Monoclinic Rb2Cu3VF10 from first principles

The starting structure is that of Cs2Cu3NiF10 (P-1), with Ni replaced by V, and Cs replaced by Rb.

VASP relaxed the atoms and the lattice in PBE+U, with PBE PAW potentials (F, V_pv, Cu, Rb_sv), a 520 eV cutoff, Gaussian smearing of 0.05 eV, U = 3.25 eV on V d and 4×4×4 k-points along the computed cell's own vectors. r2SCAN was run once at that geometry, with no U, from the same starting spins. The spins are collinear and spin–orbit coupling is left out, so no moment has an orbital part. An atom's moment is the part within a sphere round it, so the atoms' moments needn't add up to the cell's. In a test, such moments on V to Ni lay typically 0.2 to 0.4 μB from measured ordered moments. In a test, a search of spin orders like the one below ended with antiparallel spins for three in four known antiferromagnets, and with parallel ones for seven in eight ferromagnets.

Computing times, on virtual CPUs of a shared server
Method | k-points | Work | Runs | Total CPU time
PBE+U (VASP) | 4×4×4 | 1 cell of 16 atoms, relaxed | 6 | 18 h
r2SCAN (VASP) | 4×4×4 | 1 cell of 16 atoms, fixed geometry | 1 | 87 min
A total includes any relaxation, mostly from another method's geometry, and further runs for band edges, spin states, other properties or references, whose cells and meshes can differ.

In a metal, r2SCAN tends to overstate moments. The PBE+U formation energy is against the pure elements, each relaxed by the same method but with no U on V. It includes the fitted corrections of Wang et al. (2021) that the Materials Project uses: −0.462 eV for each F and −1.700 eV for each V. In a test on known compounds, such values lay typically 0.05 eV per atom from measured enthalpies, and over 0.18 in one case of ten. It doesn't show whether the crystal is stable against other compounds.

Property | Method and value
Net spin moment of the 16-atom cell | PBE+U gives 4.00 μB, r2SCAN gives 4.00 μB
Formation energy | PBE+U gives −2.460 eV/atom
Volume | PBE+U gives 15.64 Å³ per atom

In PBE+U the state given has parallel spins, and no gap or one of under 0.1 eV. Its spins started with sizes of 3 μB on V and 1 μB on Cu. The crystal was first relaxed from a start with parallel spins, and two other patterns of signs were then tried at that geometry. The first state is the one given. The nearest other had antiparallel spins that don't cancel, with a net moment of 1.52 μB for this cell, and lay 9 meV per atom of Cu or V above it. So small a difference leaves the true order open. The relaxation kept the symmetry of the atoms and their starting spins. Any distortions of under 0.02 Å were then averaged out. The crystal started in the space group P-1 and ended in C2/m.

The crystal is monoclinic, C2/m (No. 12), with a = 10.763 Å, b = 7.522 Å, c = 7.261 Å, β = 121.6°. These and the sites are of the conventional cell, and the computed one has 16 atoms.

Element | Site | Position | Spin moment in PBE+U (μB) | Spin moment in r2SCAN (μB)
F | 4i | 0.2793, 0, 0.0848 | 0.06 | 0.05
F | 4i | 0.0887, 0, 0.3239 | 0.04 | 0.03
F | 8j | 0.3585, 0.3100, 0.3197 | 0.03 | 0.03
F | 4g | 0, 0.2536, 0 | 0.05 | 0.04
V | 2c | 0, 0, 1/2 | 1.92 | 1.87
Cu | 2a | 0, 0, 0 | 0.58 | 0.61
Cu | 4e | 1/4, 1/4, 0 | 0.49 | 0.51
Rb | 4i | 0.6073, 0, 0.3486 | 0.00 | 0.00